Relaxed structures: NbMoN2

Superlattices of NbMoN2 and NbTiN2 were built with (0001) interfaces. Each has n planes of Mo and then n of Ti, and n was varied. Each stands free: its atoms and lattice relaxed, so the two kinds of layer share one in-plane lattice. The two pure crystals are given unstrained, in the same structure.

NbMoN2 (P-3m1), unstable to distortion according to a learned potential, relaxed in PW91 (Quantum ESPRESSO):
{"group": "P-3m1", "cell": {"a": 2.897, "c": 5.763}, "sites": [["Mo", "1b", 0, 0, 0.5], ["N", "2d", "1/3", "2/3", 0.255], ["Nb", "1a", 0, 0, 0]]}

NbMoN2 (P-3m1), unstable to distortion according to a learned potential, relaxed in PBEsol (SIESTA):
{"group": "P-3m1", "cell": {"a": 2.874, "c": 5.731}, "sites": [["Mo", "1b", 0, 0, 0.5], ["N", "2d", "1/3", "2/3", 0.2551], ["Nb", "1a", 0, 0, 0]]}

Nb2TiMoN4 (P-3m1), 1 + 1 superlattice, relaxed in PBE (VASP):
{"group": "P-3m1", "cell": {"a": 2.913, "c": 11.36}, "sites": [["Mo", "1b", 0, 0, 0.5], ["N", "2d", "1/3", "2/3", 0.3766], ["N", "2d", "1/3", "2/3", 0.882], ["Nb", "2c", 0, 0, 0.2463], ["Ti", "1a", 0, 0, 0]]}

Nb2TiMoN4 (P-3m1), 1 + 1 superlattice, relaxed in PW91 (Quantum ESPRESSO):
{"group": "P-3m1", "cell": {"a": 2.914, "c": 11.351}, "sites": [["Mo", "1b", 0, 0, 0.5], ["N", "2d", "1/3", "2/3", 0.3768], ["N", "2d", "1/3", "2/3", 0.8823], ["Nb", "2c", 0, 0, 0.2463], ["Ti", "1a", 0, 0, 0]]}

Nb2TiMoN4 (P-3m1), 1 + 1 superlattice, relaxed in PBEsol (SIESTA):
{"group": "P-3m1", "cell": {"a": 2.891, "c": 11.296}, "sites": [["Mo", "1b", 0, 0, 0.5], ["N", "2d", "1/3", "2/3", 0.3768], ["N", "2d", "1/3", "2/3", 0.8824], ["Nb", "2c", 0, 0, 0.2463], ["Ti", "1a", 0, 0, 0]]}

Nb2TiMoN4 (P-3m1), 2 + 2 superlattice, relaxed in PBE (VASP):
{"group": "P-3m1", "cell": {"a": 2.915, "c": 22.702}, "sites": [["Mo", "2c", 0, 0, 0.3734], ["N", "2d", "1/3", "2/3", 0.0648], ["N", "2d", "1/3", "2/3", 0.3117], ["N", "2d", "1/3", "2/3", 0.5644], ["N", "2d", "1/3", "2/3", 0.8178], ["Nb", "1a", 0, 0, 0], ["Nb", "1b", 0, 0, 0.5], ["Nb", "2c", 0, 0, 0.2464], ["Ti", "2c", 0, 0, 0.1232]]}

Nb2TiMoN4 (P-3m1), 2 + 2 superlattice, relaxed in PBEsol (SIESTA):
{"group": "P-3m1", "cell": {"a": 2.892, "c": 22.574}, "sites": [["Mo", "2c", 0, 0, 0.3734], ["N", "2d", "1/3", "2/3", 0.065], ["N", "2d", "1/3", "2/3", 0.3118], ["N", "2d", "1/3", "2/3", 0.5645], ["N", "2d", "1/3", "2/3", 0.8179], ["Nb", "1a", 0, 0, 0], ["Nb", "1b", 0, 0, 0.5], ["Nb", "2c", 0, 0, 0.2464], ["Ti", "2c", 0, 0, 0.1232]]}

NbTiN2 (P-3m1), relaxed in PW91 (Quantum ESPRESSO):
{"group": "P-3m1", "cell": {"a": 2.943, "c": 5.561}, "sites": [["N", "2d", "1/3", "2/3", 0.2635], ["Nb", "1a", 0, 0, 0], ["Ti", "1b", 0, 0, 0.5]]}

NbTiN2 (P-3m1), relaxed in PBEsol (SIESTA):
{"group": "P-3m1", "cell": {"a": 2.918, "c": 5.537}, "sites": [["N", "2d", "1/3", "2/3", 0.2636], ["Nb", "1a", 0, 0, 0], ["Ti", "1b", 0, 0, 0.5]]}
